Crystal record: CoNi3Mn4O12 (C2/m)

The starting structure is that of Mn7CdO12 (Im-3), with Cd replaced by Co, and the Mn on one of its sites replaced by Ni.

VASP relaxed the atoms and the lattice in PBE+U, with PBE PAW potentials (O, Mn_pv, Co, Ni_pv), a 520 eV cutoff, Gaussian smearing of 0.05 eV, U = 3.9 eV on Mn d, U = 3.32 eV on Co d, U = 6.2 eV on Ni d and 5×5×5 k-points along the computed cell's own vectors. r2SCAN was run once at that geometry, with no U, from the same starting spins. The spins are collinear and spin–orbit coupling is left out, so no moment has an orbital part. An atom's moment is the part within a sphere round it, so the atoms' moments needn't add up to the cell's. In a test, such moments on V to Ni lay typically 0.2 to 0.4 μB from measured ordered moments. In a test, a search of spin orders like the one below ended with antiparallel spins for three in four known antiferromagnets, and with parallel ones for seven in eight ferromagnets.

Computing times, on virtual CPUs of a shared Intel Xeon server
Method | k-points | Work | Runs | Total CPU time
PBE+U (VASP) | 5×5×5 | 1 cell of 20 atoms, relaxed | 28 | 34 h
r2SCAN (VASP) | 5×5×5 | 1 cell of 20 atoms, fixed geometry | 1 | 2 h
A total includes any relaxation, mostly from another method's geometry, and further runs for band edges, spin states, other properties or references, whose cells and meshes can differ.

A machine-learned potential finds that the relaxed structure, once disturbed, distorts and gains about 20 meV per atom or more. The PBE+U formation energy is against the pure elements, each relaxed by the same method but with no U on Mn, Co or Ni. It includes the fitted corrections of Wang et al. (2021) that the Materials Project uses: −0.687 eV for each O, −1.668 eV for each Mn, −1.638 eV for each Co and −2.541 eV for each Ni. In a test on known compounds, such values lay typically 0.05 eV per atom from measured enthalpies, and over 0.18 in one case of ten. It doesn't show whether the crystal is stable against other compounds.

The crystal is monoclinic (C2/m). Its 20-atom cell in JSON:
{"lattice_angstrom": [[-3.6324, 3.6511, 3.6565], [3.6196, -3.6511, 3.6438], [3.6324, 3.6511, -3.6565]], "species": ["O", "O", "O", "O", "O", "O", "O", "O", "O", "O", "O", "O", "Mn", "Mn", "Mn", "Mn", "Co", "Ni", "Ni", "Ni"], "fractional": [[0.2104, 0.8839, 0.6735], [0.7896, 0.1161, 0.3265], [0.8361, 0.5587, 0.7226], [0.1639, 0.4413, 0.2774], [0.8825, 0.6979, 0.1878], [0.1175, 0.3021, 0.8122], [0.5101, 0.6979, 0.8154], [0.4899, 0.3021, 0.1846], [0.7049, 0.185, 0.8871], [0.2951, 0.815, 0.1129], [0.7021, 0.815, 0.5199], [0.2979, 0.185, 0.4801], [0.0, 0.0, 0.5], [0.5, 0.0, 0.0], [0.0, 0.5, 0.0], [0.5, 0.5, 0.5], [0.0, 0.0, 0.0], [0.5, 0.0, 0.5], [0.0, 0.5, 0.5], [0.5, 0.5, 0.0]]}

Spin moments in μB, in the same order of atoms:
PBE+U: 0.09 0.09 −0.08 −0.08 0.02 0.02 0.02 0.02 0.01 0.01 0.01 0.01 −2.98 −2.98 3.12 3.12 −2.73 1.76 1.76 1.76
r2SCAN: 0.08 0.08 −0.02 −0.02 0.04 0.04 0.04 0.04 0.03 0.03 0.03 0.03 −2.71 −2.71 2.89 2.89 −2.68 1.61 1.60 1.61

Property | Method and value
Net spin moment of the 20-atom cell | PBE+U gives 3.00 μB, r2SCAN gives 2.99 μB
Formation energy | PBE+U gives −1.448 eV/atom
Volume | PBE+U gives 9.66 Å³ per atom

In PBE+U the state given has antiparallel spins that don't cancel, and a gap at the computed k-points. Its spins started with sizes of 5 μB on Mn, 4 μB on Co and 3 μB on Ni. The crystal was first relaxed from a start with parallel spins, and two other patterns of signs were then tried at that geometry. The lower lay 128 meV per atom of Co, Mn or Ni below the first state, so it was relaxed in its turn and is the one given. The first had parallel spins, with a net moment of 21.09 μB for this cell. An order that wasn't tried may lie lower. The relaxation kept the symmetry of the atoms and their starting spins. Any distortions of under 0.02 Å were then averaged out. The crystal started in the space group Im-3 and ended in C2/m. That change may belong to this one state at 0 K, and need not be seen in a sample.